Relaxed structures: BaCaMgAu2

One point defect at a time was put into BaCaMgAu2: Ca vacancy; Ba vacancy; Au vacancy. The perfect cell has 25 atoms. Its lattice was held, and the atoms relaxed.

A neutral Ca vacancy in BaCaMgAu2 (I-4m2), 25-atom cell, relaxed in r2SCAN:
{"group": "I-4", "cell": {"a": 10.352, "c": 13.091}, "sites": [["Au", "4e", 0, 0, 0.3923], ["Au", "8g", 0.1011, 0.7077, 0.8919], ["Au", "8g", 0.1109, 0.6977, 0.1122], ["Ba", "2a", 0, 0, 0], ["Ba", "8g", 0.0969, 0.6956, 0.5032], ["Ca", "8g", 0.0863, 0.1939, 0.2469], ["Mg", "2c", 0, 0.5, 0.25], ["Mg", "8g", 0.0957, 0.2317, 0.7504]]}

A neutral Ca vacancy in BaCaMgAu2 (I-4m2), 25-atom cell, relaxed in PBEsol:
{"group": "I-4", "cell": {"a": 10.237, "c": 12.912}, "sites": [["Au", "4e", 0, 0, 0.3925], ["Au", "8g", 0.1002, 0.707, 0.8938], ["Au", "8g", 0.1115, 0.6982, 0.1114], ["Ba", "2a", 0, 0, 0], ["Ba", "8g", 0.0969, 0.6961, 0.503], ["Ca", "8g", 0.0871, 0.1939, 0.2462], ["Mg", "2c", 0, 0.5, 0.25], ["Mg", "8g", 0.0956, 0.2311, 0.7501]]}

A neutral Ba vacancy in BaCaMgAu2 (I-4m2), 25-atom cell, relaxed in r2SCAN:
{"group": "I-4", "cell": {"a": 10.352, "c": 13.091}, "sites": [["Au", "4f", 0, 0.5, 0.1355], ["Au", "8g", 0.098, 0.1882, 0.6482], ["Au", "8g", 0.1186, 0.1841, 0.8685], ["Ba", "8g", 0.0997, 0.2072, 0.2509], ["Ca", "2b", 0, 0, 0.5], ["Ca", "8g", 0.0903, 0.6834, 0.9775], ["Mg", "2a", 0, 0, 0], ["Mg", "8g", 0.1107, 0.7109, 0.498]]}

A neutral Ba vacancy in BaCaMgAu2 (I-4m2), 25-atom cell, relaxed in PBEsol:
{"group": "I-4", "cell": {"a": 10.237, "c": 12.912}, "sites": [["Au", "4e", 0, 0, 0.3871], ["Au", "8g", 0.0962, 0.6887, 0.8994], ["Au", "8g", 0.1199, 0.6841, 0.117], ["Ba", "8g", 0.0994, 0.7077, 0.5008], ["Ca", "2d", 0, 0.5, 0.75], ["Ca", "8g", 0.09, 0.1835, 0.2269], ["Mg", "2c", 0, 0.5, 0.25], ["Mg", "8g", 0.1098, 0.2111, 0.7484]]}

A neutral Au vacancy in BaCaMgAu2 (I-4m2), 25-atom cell, relaxed in r2SCAN:
24
Lattice="6.9445 -2.3148 -6.5455 -2.3148 -6.9445 6.5455 -2.3148 -6.9445 -6.5455" pbc="T T T"
Mg 4.635 -6.808 -9.999
Ca 2.404 -9.262 -9.807
Ba 2.32 -11.537 -6.552
Ba 2.314 -6.908 -6.504
Au -0.015 -13.886 -5.096
Au 0.015 -9.262 -5.096
Au 0.017 -4.617 -5.091
Au 4.612 -4.642 -5.091
Mg -2.32 -9.395 -3.453
Mg 2.266 -9.252 -3.253
Ca -0.089 -6.942 -3.262
Mg 2.315 -4.63 -3.252
Ca 0 -11.574 -3.249
Ca 4.601 -6.957 -3.234
Au 2.317 -11.628 -1.446
Au -2.317 -11.52 -1.446
Au 2.239 -6.954 -1.448
Au 2.391 -2.306 -1.448
Ba 0.001 -9.295 0.042
Ba -0.005 -4.666 -0.006
Ba 0 0 0
Au -2.315 -6.944 1.518
Ca -2.286 -9.246 3.311
Mg 0.048 -6.952 3.292

A neutral Au vacancy in BaCaMgAu2 (I-4m2), 25-atom cell, relaxed in PBEsol:
24
Lattice="6.8671 -2.289 -6.4558 -2.289 -6.8671 6.4558 -2.289 -6.8671 -6.4558" pbc="T T T"
Mg 4.588 -6.727 -9.844
Ca 2.387 -9.158 -9.652
Ba 2.286 -11.426 -6.461
Ba -2.289 -6.867 -6.45
Ba 2.279 -6.829 -6.408
Au -0.013 -13.738 -5.038
Au 0.013 -9.153 -5.038
Au 0.021 -4.569 -5.033
Au 4.557 -4.587 -5.033
Mg -2.299 -9.297 -3.388
Ca 0 -11.445 -3.202
Mg 2.237 -9.151 -3.216
Ca -0.098 -6.866 -3.196
Ca 4.546 -6.896 -3.205
Mg 2.289 -4.578 -3.205
Au 2.298 -11.484 -1.41
Au -2.298 -11.406 -1.41
Au 2.222 -6.878 -1.41
Au 2.357 -2.278 -1.41
Ba 0.011 -9.194 0.047
Ba 0.003 -4.597 -0.005
Au -2.289 -6.867 1.418
Mg 0.052 -6.872 3.24
Ca -2.257 -9.127 3.251
